Relaxed structures: W3MoS8

One point defect at a time was put into W3MoS8: S vacancy (site 3 of 4); W vacancy (site 1 of 2). The perfect cell has 24 atoms. Its lattice was held, and the atoms relaxed.

A neutral S vacancy (site 3 of 4) in W3MoS8 (Imm2), 24-atom cell, relaxed in PBE+D3(BJ) (VASP):
23
Lattice="-6.3052 0 0 -3.1526 0 5.4609 1.5763 12.113 2.7304" pbc="T T T"
W -4.729 0.006 0.904
W -1.576 0.01 0.904
S -6.302 1.579 1.818
S -3.156 1.579 1.818
W -3.196 6.048 1.796
W 0.044 6.048 1.796
Mo -6.305 0.011 3.645
Mo -3.153 0.01 3.645
S -6.298 4.479 3.646
S -3.16 4.479 3.646
S -6.333 7.605 3.625
S -3.124 7.605 3.625
S -4.729 1.579 4.55
S -7.882 1.579 4.553
W -4.729 6.046 4.552
W -1.576 6.048 4.602
S -4.73 10.552 4.551
S -1.575 10.553 4.551
S -4.729 4.479 6.363
S -7.881 7.643 6.372
S -4.729 7.605 6.405
S -6.305 10.552 7.279
S -3.153 10.554 7.28

A neutral W vacancy (site 1 of 2) in W3MoS8 (Imm2), 24-atom cell, relaxed in PBE+D3(BJ) (VASP):
23
Lattice="-6.3052 0 0 -3.1526 0 5.4609 1.5763 12.113 2.7304" pbc="T T T"
S -4.702 4.389 1.154
S -6.299 1.56 1.822
S -3.139 1.566 1.828
W 0.027 6.106 1.832
W -3.233 6.034 1.882
S -3.455 7.805 3.46
S -6.143 4.442 3.604
S -0.143 7.526 3.617
W -3.142 12.109 3.64
W 0.009 12.106 3.638
Mo -6.29 0.002 3.652
S -2.87 4.743 3.815
W -4.712 6.031 4.47
S -7.869 1.569 4.557
S -4.709 1.57 4.556
S -4.721 10.545 4.561
S -1.567 10.539 4.556
S -1.656 7.47 6.169
S -4.792 7.584 6.336
S -4.725 4.529 6.381
Mo -1.562 12.109 6.38
S -6.29 10.544 7.281
S -3.138 10.534 7.284
